Relaxed structures: Ge3Si

In Ge3Si, every Si atom was replaced by C or Sn. Each began in the structure of Ge3Si, and the atoms and the lattice relaxed within its symmetry.

Ge3Si (R3m), relaxed in rev-vdW-DF2 (CP2K):
{"group": "R3m", "cell": {"a": 4.023, "c": 19.708}, "sites": [["Ge", "3a", 0, 0, 0.125], ["Ge", "3a", 0, 0, 0.5018], ["Ge", "3a", 0, 0, 0.9982], ["Si", "3a", 0, 0, 0.625]]}

Ge3C (R3m), relaxed in rev-vdW-DF2 (CP2K):
{"group": "R3m", "cell": {"a": 3.688, "c": 18.443}, "sites": [["C", "3a", 0, 0, 0.6231], ["Ge", "3a", 0, 0, 0.1241], ["Ge", "3a", 0, 0, 0.5135], ["Ge", "3a", 0, 0, 0.9892]]}

Ge3Sn (R3m), relaxed in rev-vdW-DF2 (CP2K):
{"group": "R3m", "cell": {"a": 4.256, "c": 20.888}, "sites": [["Ge", "3a", 0, 0, 0.0049], ["Ge", "3a", 0, 0, 0.1247], ["Ge", "3a", 0, 0, 0.4955], ["Sn", "3a", 0, 0, 0.6249]]}
